Relaxed structures: Mg3La2Co2

Films of Mg3La2Co2 with (100) faces were cut to different thicknesses. Each has the bulk's composition, and bare surfaces. Indices refer to the conventional cell of the ordered crystal (C2/m). The in-plane lattice was held at the bulk's, and all atoms relaxed.

Mg3La2Co2 (C2/m), spin-polarized, relaxed in PBEsol (VASP):
{"group": "C2/m", "cell": {"a": 10.025, "b": 4.273, "c": 7.149, "beta": 98.41}, "sites": [["Co", "4i", 0.0674, 0, 0.6382], ["La", "4i", 0.1319, 0.5, 0.3638], ["Mg", "2a", 0, 0, 0], ["Mg", "4i", 0.1767, 0.5, 0.8597]]}

The (100) surface of Mg3La2Co2 (C2/m), 5.0 Å film, spin-polarized, relaxed in r2SCAN (VASP):
7
Lattice="4.4118 0 0 0 7.2873 0 0 0 16.5046" pbc="T T F"
Mg 0 0.655 6.579
La 0 4.081 6.909
Co 2.206 1.893 7.791
Mg 2.206 6.54 8.252
Co 2.206 3.899 8.713
La 0 1.711 9.596
Mg 0 5.137 9.926

The (100) surface of Mg3La2Co2 (C2/m), 5.0 Å film, spin-polarized, relaxed in PBEsol (VASP):
7
Lattice="4.2728 0 0 0 7.1488 0 0 0 16.5046" pbc="T T F"
Mg 0 0.704 6.521
La 0 4.044 6.959
Co 2.136 1.832 7.835
Mg 2.136 6.415 8.252
Co 2.136 3.85 8.669
La 0 1.638 9.546
Mg 0 4.979 9.983

The (100) surface of Mg3La2Co2 (C2/m), 9.9 Å film, spin-polarized, relaxed in r2SCAN (VASP):
14
Lattice="4.4118 0 0 0 7.2873 0 0 0 21.4633" pbc="T T F"
Mg 0 0.724 6.531
La 0 4.123 6.959
Co 2.206 2.047 7.758
Mg 2.206 6.623 8.205
Co 2.206 4 8.833
La 0 1.718 9.595
Mg 0 5.318 9.992
Mg 2.206 7.014 11.471
La 2.206 3.327 11.869
Co 0 1.044 12.631
Mg 0 5.709 13.259
Co 0 2.998 13.705
La 2.206 0.922 14.504
Mg 2.206 4.321 14.932

The (100) surface of Mg3La2Co2 (C2/m), 9.9 Å film, spin-polarized, relaxed in PBEsol (VASP):
14
Lattice="4.2728 0 0 0 7.1488 0 0 0 21.4633" pbc="T T F"
Mg 0 0.779 6.511
La 0 4.087 7.017
Co 2.136 2.022 7.823
Mg 2.136 6.528 8.193
Co 2.136 3.989 8.836
La 0 1.695 9.572
Mg 0 5.198 10.016
Mg 2.136 6.9 11.447
La 2.136 3.254 11.891
Co 0 0.96 12.628
Mg 0 5.569 13.271
Co 0 2.927 13.64
La 2.136 0.862 14.446
Mg 2.136 4.169 14.952

The (100) surface of Mg3La2Co2 (C2/m), 14.9 Å film, spin-polarized, relaxed in r2SCAN (VASP):
21
Lattice="4.4118 0 0 0 7.2873 0 0 0 26.422" pbc="T T F"
Mg 0 0.758 6.509
La 0 4.156 6.932
Co 2.206 2.079 7.73
Mg 2.206 6.65 8.186
Co 2.206 4.026 8.814
La 0 1.744 9.576
Mg 0 5.334 9.981
Mg 2.206 7.055 11.441
La 2.206 3.36 11.902
Co 0 1.207 12.596
Mg 0 5.792 13.211
Co 0 3.09 13.826
La 2.206 0.937 14.52
Mg 2.206 4.53 14.981
Mg 0 6.251 16.441
La 0 2.553 16.846
Co 2.206 0.272 17.608
Mg 2.206 4.935 18.236
Co 2.206 2.218 18.692
La 0 0.141 19.49
Mg 0 3.539 19.913

The (100) surface of Mg3La2Co2 (C2/m), 14.9 Å film, spin-polarized, relaxed in PBEsol (VASP):
21
Lattice="4.2728 0 0 0 7.1488 0 0 0 26.422" pbc="T T F"
Mg 0 0.785 6.481
La 0 4.094 6.989
Co 2.136 2.012 7.774
Mg 2.136 6.523 8.187
Co 2.136 3.97 8.786
La 0 1.693 9.543
Mg 0 5.192 10.012
Mg 2.136 6.952 11.466
La 2.136 3.281 11.904
Co 0 1.224 12.524
Mg 0 5.682 13.211
Co 0 2.992 13.898
La 2.136 0.934 14.517
Mg 2.136 4.412 14.956
Mg 0 6.172 16.41
La 0 2.522 16.879
Co 2.136 0.245 17.636
Mg 2.136 4.841 18.235
Co 2.136 2.204 18.648
La 0 0.121 19.433
Mg 0 3.431 19.941
